Relaxed structures: TaNbN2

In TaNbN2, every N atom was replaced by C or P. Each began in the structure of TaNbN2, and the atoms and the lattice relaxed within its symmetry.

TaNbC2 (P-6), relaxed in PBE (GPAW):
{"group": "P-6", "cell": {"a": 5.298, "c": 6.033}, "sites": [["C", "6l", 0.4055, 0.0001, 0.2474], ["Nb", "1d", "1/3", "2/3", 0.5], ["Nb", "1e", "2/3", "1/3", 0], ["Nb", "1f", "2/3", "1/3", 0.5], ["Ta", "1c", "1/3", "2/3", 0], ["Ta", "2g", 0, 0, 0.265]]}

TaNbP2 (P-6), unstable to distortion according to a learned potential, relaxed in PBE (GPAW):
{"group": "P-6", "cell": {"a": 6.195, "c": 6.568}, "sites": [["Nb", "1d", "1/3", "2/3", 0.5], ["Nb", "1e", "2/3", "1/3", 0], ["Nb", "1f", "2/3", "1/3", 0.5], ["P", "6l", 0.0002, 0.387, 0.2504], ["Ta", "1c", "1/3", "2/3", 0], ["Ta", "2g", 0, 0, 0.2122]]}

TaNbC2 (P-6), held on the lattice of TaNbN2, relaxed in PBE (GPAW):
{"group": "P-6", "cell": {"a": 5.231, "c": 5.831}, "sites": [["C", "6l", 0.405, 0.0003, 0.2501], ["Nb", "1d", "1/3", "2/3", 0.5], ["Nb", "1e", "2/3", "1/3", 0], ["Nb", "1f", "2/3", "1/3", 0.5], ["Ta", "1c", "1/3", "2/3", 0], ["Ta", "2g", 0, 0, 0.251]]}
